Relaxed structures: Zr2TiPdTe8

Sheets with different numbers of (100) layers were taken from layered Zr2TiPdTe8, stacked as in the bulk. Indices refer to the conventional cell of the ordered crystal (Pm). Each sheet stands free in vacuum, and its atoms and in-plane lattice relaxed.

Zr2TiPdTe8 (Pm), relaxed in rVV10:
{"group": "Pm", "cell": {"a": 6.619, "b": 4.006, "c": 13.424, "beta": 90.42}, "sites": [["Pd", "1a", 0.9942, 0, 0.4889], ["Te", "1a", 0.2628, 0, 0.8203], ["Te", "1a", 0.2902, 0, 0.3389], ["Te", "1a", 0.7377, 0, 0.1702], ["Te", "1a", 0.7561, 0, 0.6599], ["Te", "1b", 0.214, 0.5, 0.5804], ["Te", "1b", 0.2769, 0.5, 0.082], ["Te", "1b", 0.7274, 0.5, 0.9113], ["Te", "1b", 0.7323, 0.5, 0.4243], ["Ti", "1b", 0.9934, 0.5, 0.7569], ["Zr", "1a", 0.0055, 0, 0.0017], ["Zr", "1b", 0.0095, 0.5, 0.2652]]}

A sheet of Zr2TiPdTe8 (Pm), 1 layer, relaxed in r2SCAN+rVV10:
12
Lattice="3.9326 0 0 0 13.2308 0 0 0 16.73" pbc="T T F"
Te 1.966 1.184 6.523
Te 1.966 7.615 6.526
Te 0 10.985 6.557
Te 0 4.479 6.771
Pd 0 6.764 8.227
Ti 1.966 3.2 8.308
Zr 0 13.187 8.349
Zr 1.966 9.729 8.355
Te 1.966 5.612 9.668
Te 0 2.366 10.074
Te 1.966 12.143 10.144
Te 0 8.736 10.173

A sheet of Zr2TiPdTe8 (Pm), 1 layer, relaxed in rVV10:
12
Lattice="3.9663 0 0 0 13.3109 0 0 0 16.73" pbc="T T F"
Te 1.983 1.188 6.497
Te 1.983 7.677 6.459
Te 0 11.06 6.517
Te 0 4.49 6.737
Pd 0 6.828 8.225
Ti 1.983 3.209 8.317
Zr 1.983 9.776 8.343
Zr 0 13.256 8.355
Te 1.983 5.636 9.717
Te 0 2.374 10.115
Te 0 8.816 10.209
Te 1.983 12.211 10.183

A sheet of Zr2TiPdTe8 (Pm), 2 layers, relaxed in r2SCAN+rVV10:
24
Lattice="3.9434 0 0 0 13.2375 0 0 0 23.3569" pbc="T T F"
Te 1.972 1.19 6.469
Te 1.972 7.606 6.521
Te 0 10.971 6.52
Te 0 4.474 6.755
Pd 0 6.753 8.218
Ti 1.972 3.192 8.281
Zr 1.972 9.736 8.332
Zr 0 13.195 8.29
Te 1.972 5.591 9.648
Te 0 2.353 10.033
Te 1.972 12.162 10.079
Te 0 8.753 10.152
Te 1.972 1.197 13.202
Te 1.972 7.665 13.207
Te 0 11.036 13.257
Te 0 4.566 13.356
Ti 1.972 3.285 14.897
Pd 0 6.816 14.897
Zr 0 0.022 15.037
Zr 1.972 9.779 15.033
Te 1.972 5.657 16.331
Te 0 2.472 16.681
Te 0 8.771 16.846
Te 1.972 12.203 16.83

A sheet of Zr2TiPdTe8 (Pm), 2 layers, relaxed in rVV10:
24
Lattice="3.9805 0 0 0 13.3466 0 0 0 23.3569" pbc="T T F"
Te 1.99 1.218 6.436
Te 1.99 7.696 6.454
Te 0 11.088 6.469
Te 0 4.508 6.725
Pd 0 6.842 8.214
Ti 1.99 3.223 8.293
Zr 1.99 9.828 8.306
Zr 0 13.315 8.283
Te 1.99 5.637 9.692
Te 0 2.374 10.071
Te 1.99 12.273 10.098
Te 0 8.872 10.174
Te 1.99 1.181 13.192
Te 1.99 7.729 13.152
Te 0 11.121 13.239
Te 0 4.573 13.314
Ti 1.99 3.291 14.901
Pd 0 6.876 14.898
Zr 1.99 9.832 15.033
Zr 0 0.003 15.062
Te 1.99 5.674 16.379
Te 0 2.477 16.72
Te 0 8.847 16.889
Te 1.99 12.28 16.879
